Ca3Hf2ZrSb6 (Cm)

Ca3Hf2ZrSb6 was derived from CaTiSb2 (R3m) by replacing Ti by Zr, then replacing 66.7% of the Zr by Hf in an ordered pattern.

The geometry is from r2SCAN (500 eV cutoff) under symmetry constraints. Values from the hybrid HSE06 and PBEsol follow a separate relaxation.

Computing times, on virtual CPUs of a shared AMD EPYC server
Method | k-points | One run
r2SCAN | 6×6×5 | 3.3 min on 2 CPUs
PBEsol | 6×6×5 | 2.9 min on 1 CPU
HSE06 | 6×6×5 | 1.9 min on 16 CPUs
One run is the wall time to compute the 12-atom cell from scratch, at fixed geometry with those k-points, plus any analysis of its bands, orbitals and charges, which differs between methods.

HSE06 tends to make a metal's bands too wide and its moments too large, so a GGA is often nearer to measurement. The density of states is a broadened average over interpolated bands, and can be 20% or more from the value at the Fermi level itself.

The crystal is monoclinic (Cm). Its primitive cell in POSCAR format:
Ca3Hf2ZrSb6
1.0
0.0014 7.2895 -0.0002
6.3136 -3.6435 -0.0002
-2.1046 -1.2151 -7.437
Ca Hf Zr Sb
3 2 1 6
Direct
0.0013 0.0013 0
0.3329 0.6647 0.9989
0.6647 0.3329 0.9989
0.5027 0.8361 0.5084
0.8361 0.5027 0.5084
0.1704 0.1704 0.5109
0.2419 0.906 0.7262
0.5784 0.5784 0.7262
0.906 0.2419 0.7262
0.7597 0.7597 0.2836
0.0944 0.4298 0.2836
0.4298 0.0944 0.2836

Formation energy (eV/atom): r2SCAN gives −0.881, HSE06 gives −0.845, PBEsol gives −0.733
Volume per atom (Å³): r2SCAN gives 28.53, HSE06 gives 28.45, PBEsol gives 27.38
Bulk modulus (GPa): PBEsol gives 59
Density of states within 0.4 eV of E_F (states/eV per atom): r2SCAN gives 0.26, HSE06 gives 0.21, PBEsol gives 0.33
Shear modulus (GPa): PBEsol gives 26
Debye temperature from elasticity (K): PBEsol gives 219

It has no band gap in r2SCAN, and the states at the Fermi level are mainly Sb p, Hf d and Zr d. It has none in HSE06 either.

At 0 K, r2SCAN finds no imaginary vibration at the zone centre.